MgSc4Zr (P4/mmm)

The starting structure is a calculated one from the Alexandria database (agm005732892).

Our DFT code relaxed the cell in r2SCAN, with our DFT code's soft PAW datasets, plane waves to 500 eV, Gaussian smearing of 0.1 eV. A copy was also relaxed with PBEsol (our DFT code).

Computing times, on virtual CPUs of a shared AMD EPYC server
Method | k-points | One run
r2SCAN (our DFT code) | 12×12×3 | 46 s on 1 CPU
PBEsol (our DFT code) | 12×12×3 | 29 s on 1 CPU
rMS-RPBEl (VASP) | 12×12×3 | not given
TPSS (VASP) | 12×12×3 | not given
HSE06 (our DFT code) | 10×10×3 | 62 s on 4 CPUs
HSE12s (our DFT code) | 10×10×3 | 69 s on 4 CPUs
One run is the wall time to compute the 6-atom cell from scratch, at fixed geometry with those k-points, plus any analysis of its bands, orbitals and charges, which differs between methods.

The plasma energy is the unscreened one, from the bands' slopes on the Fermi surface, which was sampled on a fine grid of its own, and not on the k-mesh. It is not the plasmon's energy, which is shifted by transitions between bands. Among metals that have been measured, Drude fits to optical data mostly come within 10% of such values for simple and noble metals. They are up to about 40% lower for transition metals and their compounds, and lower still for strongly correlated ones. The mean over directions is a root mean square, and can be far from the value in any one direction: here the values in the basal plane and along c differ by a factor of up to 1.6. The resistivity is only the part that phonons cause in a perfect, ordered crystal, by the Boltzmann equation with harmonic phonons and no thermal expansion. In tests, half of 74 compounds measured 1.1 to 2 times r2SCAN's value, or 1.2 to 2.1 times PBEsol's, in part from their defects. A quarter measured more, carbides often several times as much, and a few about a third less than was computed. With a mean free path under about 3 nm a real metal's resistivity begins to saturate. That is left out, and may be why PBEsol puts titanium's and vanadium's about 25% high. Vanadium's is 60% high in r2SCAN, which makes its coupling too strong. The mean over directions is the inverse of the mean conductivity, and is near a polycrystal's value.

The crystal is tetragonal (P4/mmm). Its primitive cell in extended XYZ format, in Å:
6
Lattice="3.2478 0 0 0 3.2478 0 0 0 13.7041" pbc="T T T"
Mg 0 0 0
Sc 0 0 4.622
Sc 0 0 9.082
Sc 1.624 1.624 2.233
Sc 1.624 1.624 11.471
Zr 1.624 1.624 6.852

Formation energy (eV/atom): r2SCAN gives 0.008, PBEsol gives 0.006
Volume per atom (Å³): r2SCAN gives 24.09, PBEsol gives 23.03
Resistivity from phonons at 300 K (mean over directions), in μΩ cm: r2SCAN gives 79.9, PBEsol gives 65.9
Drude plasma energy (mean over directions), in eV: r2SCAN gives 3.12, PBEsol gives 3.01

It has no band gap in r2SCAN, and the states at the Fermi level are mainly Sc d. It has none in HSE06 or HSE12s either.

At 0 K, r2SCAN finds no imaginary vibration in a supercell of 192 atoms.